Relaxed structures: Hf2TiN3

Biaxial strain was applied to Hf2TiN3 in the (010) plane. Positive strain is tensile. The atoms and the rest of the lattice relaxed, so that the only stress is the imposed one.

Hf2TiN3 (Immm), -3% biaxial strain in the (010) plane, relaxed in PBEsol (VASP):
{"group": "Immm", "cell": {"a": 3.031, "b": 4.465, "c": 9.073}, "sites": [["Hf", "4i", 0, 0, 0.3337], ["N", "2d", 0, 0.5, 0], ["N", "4j", 0, 0.5, 0.3384], ["Ti", "2a", 0, 0, 0]]}

Hf2TiN3 (Immm), -1.5% biaxial strain in the (010) plane, relaxed in PBEsol (VASP):
{"group": "Immm", "cell": {"a": 3.078, "b": 4.439, "c": 9.213}, "sites": [["Hf", "4i", 0, 0, 0.3346], ["N", "2d", 0, 0.5, 0], ["N", "4j", 0, 0.5, 0.3369], ["Ti", "2a", 0, 0, 0]]}

Hf2TiN3 (Immm), +1.5% biaxial strain in the (010) plane, relaxed in PBEsol (VASP):
{"group": "Immm", "cell": {"a": 3.172, "b": 4.385, "c": 9.493}, "sites": [["Hf", "4i", 0, 0, 0.3367], ["N", "2d", 0, 0.5, 0], ["N", "4j", 0, 0.5, 0.3335], ["Ti", "2a", 0, 0, 0]]}

Hf2TiN3 (Immm), +3% biaxial strain in the (010) plane, relaxed in PBEsol (VASP) (doubtful):
{"group": "Immm", "cell": {"a": 3.219, "b": 4.361, "c": 9.634}, "sites": [["Hf", "4i", 0, 0, 0.3379], ["N", "2d", 0, 0.5, 0], ["N", "4j", 0, 0.5, 0.3317], ["Ti", "2a", 0, 0, 0]]}

Hf2TiN3 (Immm), +3% biaxial strain in the (010) plane, other dimensions held, relaxed in PBEsol (VASP):
{"group": "Immm", "cell": {"a": 3.219, "b": 4.412, "c": 9.634}, "sites": [["Hf", "4i", 0, 0, 0.3374], ["N", "2d", 0, 0.5, 0], ["N", "4j", 0, 0.5, 0.332], ["Ti", "2a", 0, 0, 0]]}
